Relaxed structures: Na5LiC6

Films of Na5LiC6 with (010) faces were cut to different thicknesses. Each has the bulk's composition, and bare surfaces. Indices refer to the conventional cell of the ordered crystal (Imm2). The in-plane lattice was held at the bulk's, and all atoms relaxed.

Na5LiC6 (Imm2), relaxed in r2SCAN+D3(BJ)-ATM:
{"group": "Imm2", "cell": {"a": 5.3, "b": 12.055, "c": 6.155}, "sites": [["C", "4c", 0.1184, 0, 0.0182], ["C", "8e", 0.118, 0.3389, 0.9908], ["Li", "2b", 0, 0.5, 0.7483], ["Na", "2b", 0, 0.5, 0.2618], ["Na", "4d", 0, 0.1648, 0.743], ["Na", "4d", 0, 0.1688, 0.252]]}

The (010) surface of Na5LiC6 (Imm2), 6.1 Å film, relaxed in r2SCAN:
12
Lattice="5.3218 0 0 0 6.1924 0 0 0 17.0814" pbc="T T F"
Na 0 1.656 6.603
C 2.036 3.036 6.642
C 3.286 3.036 6.642
Na 0 4.469 6.687
C 0.628 0.082 8.541
C 4.694 0.082 8.541
Li 2.661 1.67 8.541
Na 2.661 4.733 8.541
C 2.036 3.036 10.439
C 3.286 3.036 10.439
Na 0 4.469 10.395
Na 0 1.656 10.478

The (010) surface of Na5LiC6 (Imm2), 6.1 Å film, relaxed in PBEsol:
12
Lattice="5.3135 0 0 0 6.171 0 0 0 17.0814" pbc="T T F"
Na 0 1.653 6.608
C 2.028 3.022 6.653
C 3.285 3.022 6.653
Na 0 4.448 6.702
C 0.632 0.09 8.541
C 4.682 0.09 8.541
Li 2.657 1.66 8.541
Na 2.657 4.724 8.541
C 2.028 3.022 10.428
C 3.285 3.022 10.428
Na 0 4.448 10.379
Na 0 1.653 10.473

The (010) surface of Na5LiC6 (Imm2), 6.1 Å film, relaxed in r2SCAN+D3(BJ)-ATM:
12
Lattice="5.2991 0 0 0 6.1548 0 0 0 17.0814" pbc="T T F"
Na 0 1.641 6.596
C 2.025 3.017 6.642
C 3.275 3.017 6.642
Na 0 4.448 6.691
C 0.628 0.089 8.541
C 4.671 0.089 8.541
Li 2.65 1.647 8.541
Na 2.65 4.701 8.541
C 2.025 3.017 10.44
C 3.275 3.017 10.44
Na 0 4.448 10.39
Na 0 1.641 10.485

The (010) surface of Na5LiC6 (Imm2), 12.1 Å film, relaxed in r2SCAN:
24
Lattice="5.3218 0 0 0 6.1924 0 0 0 23.1384" pbc="T T F"
Na 0 1.65 6.545
C 2.036 3.027 6.652
C 3.286 3.027 6.652
Na 0 4.454 6.72
C 0.628 0.103 8.48
C 4.694 0.103 8.48
Li 2.661 1.587 8.458
Na 2.661 4.722 8.54
Na 0 1.565 10.547
C 2.035 3.057 10.512
C 3.287 3.057 10.512
Na 0 4.609 10.554
Na 2.661 1.513 12.585
Na 2.661 4.662 12.591
C 0.626 6.153 12.627
C 4.696 6.153 12.627
Na 0 1.626 14.598
C 2.033 3.199 14.658
C 3.289 3.199 14.658
Li 0 4.683 14.68
Na 2.661 1.358 16.418
C 0.625 6.123 16.487
C 4.697 6.123 16.487
Na 2.661 4.747 16.594

The (010) surface of Na5LiC6 (Imm2), 12.1 Å film, relaxed in PBEsol:
24
Lattice="5.3135 0 0 0 6.171 0 0 0 23.1384" pbc="T T F"
Na 0 1.642 6.55
C 2.028 3.01 6.672
C 3.285 3.01 6.672
Na 0 4.428 6.756
C 0.631 0.112 8.488
C 4.682 0.112 8.488
Li 2.657 1.574 8.463
Na 2.657 4.713 8.549
Na 0 1.568 10.549
C 2.027 3.047 10.511
C 3.286 3.047 10.511
Na 0 4.592 10.56
Na 2.657 1.506 12.578
Na 2.657 4.653 12.59
C 0.629 6.133 12.627
C 4.684 6.133 12.627
Na 0 1.627 14.59
C 2.025 3.198 14.651
C 3.288 3.198 14.651
Li 0 4.659 14.675
Na 2.657 1.343 16.383
C 0.628 6.095 16.466
C 4.685 6.095 16.466
Na 2.657 4.728 16.588

The (010) surface of Na5LiC6 (Imm2), 12.1 Å film, relaxed in r2SCAN+D3(BJ)-ATM:
24
Lattice="5.2991 0 0 0 6.1548 0 0 0 23.1384" pbc="T T F"
Na 0 1.634 6.561
C 2.025 3.009 6.671
C 3.274 3.009 6.671
Na 0 4.432 6.745
C 0.628 0.107 8.503
C 4.671 0.107 8.503
Li 2.65 1.574 8.483
Na 2.65 4.695 8.559
C 2.024 3.036 10.516
C 3.275 3.036 10.516
Na 0 1.555 10.561
Na 0 4.58 10.557
Na 2.65 1.503 12.581
Na 2.65 4.633 12.578
C 0.626 6.113 12.622
C 4.674 6.113 12.622
Na 0 1.618 14.579
C 2.022 3.184 14.635
C 3.277 3.184 14.635
Li 0 4.651 14.656
Na 2.65 1.355 16.393
C 0.625 6.086 16.467
C 4.674 6.086 16.467
Na 2.65 4.712 16.577

The (010) surface of Na5LiC6 (Imm2), 18.2 Å film, relaxed in r2SCAN:
36
Lattice="5.3218 0 0 0 6.1924 0 0 0 29.1954" pbc="T T F"
Na 0 1.642 6.54
C 2.036 3.019 6.643
C 3.286 3.019 6.643
Na 0 4.446 6.714
C 0.628 0.095 8.478
C 4.694 0.095 8.478
Li 2.661 1.586 8.456
Na 2.661 4.717 8.527
Na 0 1.56 10.544
C 2.035 3.05 10.495
C 3.287 3.05 10.495
Na 0 4.603 10.546
Na 2.661 1.521 12.593
Na 2.661 4.67 12.556
C 0.626 6.151 12.634
C 4.696 6.151 12.634
Na 0 1.629 14.598
C 2.033 3.22 14.598
C 3.289 3.22 14.598
Li 0 4.642 14.598
Na 2.661 1.521 16.603
Na 2.661 4.67 16.639
C 0.626 6.151 16.562
C 4.696 6.151 16.562
Na 0 4.603 18.65
Na 0 1.56 18.651
C 2.035 3.05 18.7
C 3.287 3.05 18.7
C 0.628 0.095 20.718
C 4.694 0.095 20.718
Li 2.661 1.586 20.739
Na 2.661 4.717 20.668
Na 0 4.446 22.481
C 2.036 3.019 22.553
C 3.286 3.019 22.553
Na 0 1.642 22.655

The (010) surface of Na5LiC6 (Imm2), 18.2 Å film, relaxed in PBEsol:
36
Lattice="5.3135 0 0 0 6.171 0 0 0 29.1954" pbc="T T F"
Na 0 1.635 6.556
C 2.028 3.003 6.671
C 3.285 3.003 6.671
Na 0 4.422 6.753
C 0.631 0.104 8.493
C 4.682 0.104 8.493
Li 2.657 1.573 8.47
Na 2.657 4.707 8.544
C 2.027 3.037 10.503
C 3.286 3.037 10.503
Na 0 1.559 10.555
Na 0 4.582 10.559
Na 2.657 1.512 12.6
Na 2.657 4.659 12.56
C 0.629 6.128 12.645
C 4.684 6.128 12.645
Na 0 1.633 14.598
C 2.025 3.219 14.598
C 3.288 3.219 14.598
Li 0 4.623 14.598
Na 2.657 1.512 16.596
Na 2.657 4.659 16.635
C 0.629 6.128 16.551
C 4.684 6.128 16.551
Na 0 1.559 18.64
Na 0 4.582 18.637
C 2.027 3.037 18.693
C 3.286 3.037 18.693
C 0.631 0.104 20.702
C 4.682 0.104 20.702
Li 2.657 1.573 20.726
Na 2.657 4.707 20.652
Na 0 4.422 22.442
C 2.028 3.003 22.524
C 3.285 3.003 22.524
Na 0 1.635 22.639

The (010) surface of Na5LiC6 (Imm2), 18.2 Å film, relaxed in r2SCAN+D3(BJ)-ATM:
36
Lattice="5.2991 0 0 0 6.1548 0 0 0 29.1954" pbc="T T F"
Na 0 1.627 6.573
C 2.025 3.002 6.678
C 3.275 3.002 6.678
Na 0 4.426 6.754
C 0.628 0.1 8.516
C 4.671 0.1 8.516
Li 2.65 1.573 8.497
Na 2.65 4.69 8.563
C 2.024 3.029 10.518
C 3.275 3.029 10.518
Na 0 1.55 10.576
Na 0 4.574 10.567
Na 2.65 1.509 12.608
Na 2.65 4.64 12.564
C 0.626 6.111 12.648
C 4.674 6.111 12.648
Na 0 1.622 14.598
C 2.022 3.202 14.598
C 3.277 3.202 14.598
Li 0 4.612 14.598
C 0.626 6.111 16.547
C 4.674 6.111 16.547
Na 2.65 1.509 16.588
Na 2.65 4.64 16.632
Na 0 1.55 18.619
Na 0 4.574 18.628
C 2.024 3.029 18.678
C 3.275 3.029 18.678
Na 2.65 4.69 20.633
C 0.628 0.1 20.679
C 4.671 0.1 20.679
Li 2.65 1.573 20.699
Na 0 4.426 22.441
C 2.025 3.002 22.517
C 3.275 3.002 22.517
Na 0 1.627 22.623
